Computed properties of TaTiSb (P4/nmm)

TaTiSb was built from HfTiSb (P4/nmm) by replacing Hf by Ta.

r2SCAN: meta-GGA DFT, gave the structure
HSE06: hybrid DFT, relaxed for itself

Computing times, on virtual CPUs of a shared AMD EPYC server
Method | k-points | One run
r2SCAN | 9×9×5 | 38 s on 1 CPU
r2SCAN+D3(BJ)-ATM | 9×9×5 | 21 s on 1 CPU
HSE06 | 7×7×4 | 61 s on 2 CPUs
HSE12s | 7×7×4 | 76 s on 2 CPUs
One run is the wall time to compute the 6-atom cell from scratch, at fixed geometry with those k-points, plus any analysis of its bands, orbitals and charges, which differs between methods.

A machine-learned potential finds that this structure, once disturbed, distorts and gains at least 50 meV per atom. The plasma energy is the unscreened one, from the bands' slopes on the Fermi surface, which was sampled on a fine grid of its own, and not on the k-mesh. It is not the plasmon's energy, which is shifted by transitions between bands. Among metals that have been measured, Drude fits to optical data mostly come within 10% of such values for simple and noble metals. They are up to about 40% lower for transition metals and their compounds, and lower still for strongly correlated ones. The mean over directions is a root mean square, and can be far from the value in any one direction: here the values in the basal plane and along c differ by a factor of up to 1.7. Spin-orbit coupling can matter with Ta: in tests on metals with 5d elements, it lowered the plasma energy by 5% typically and 17% at most. The product ρλ of resistivity and mean free path follows from the Fermi surface alone, which was sampled on a fine grid of its own, and not on the k-mesh. It assumes one mean free path λ for all electrons, and gives neither ρ nor λ by itself. The smaller it is, the less resistivity a thin film's or wire's surfaces add. As a guide to real films it is rough: among metals that have been measured, fits to resistivity against thickness match it for some, and are larger for most, at times tenfold. The mean over directions is a harmonic one, and can be far from the value in any one direction: here the values in the basal plane and along c differ by a factor of up to 2.7. Spin-orbit coupling can matter with Ta: in tests on W and Pt, it raised ρλ by 10 to 25%. HSE06 tends to make a metal's bands too wide and its moments too large, so a GGA is often nearer to measurement.

Tetragonal, P4/nmm (No. 129, origin choice 1), with a = 3.865 Å, c = 7.532 Å
Ti 2a (0, 0, 0)
Sb 2c (0, 1/2, 0.265)
Ta 2c (1/2, 0, 0.365)

Method | Formation energy (eV/atom) | Volume per atom (Å³) | Drude plasma energy (mean over directions), in eV | Resistivity times mean free path, ρλ (mean over directions), in 10⁻¹⁶ Ω m²
r2SCAN | −0.122 | 18.76 | 4.25 | 12.6
HSE06 | −0.189 | 18.57 | n/a | n/a

It has no band gap in r2SCAN, and the states at the Fermi level are mainly Ta d and Ti d. It has none in HSE06 or HSE12s either.

At 0 K, PBEsol in a DFT program finds it unstable against strain.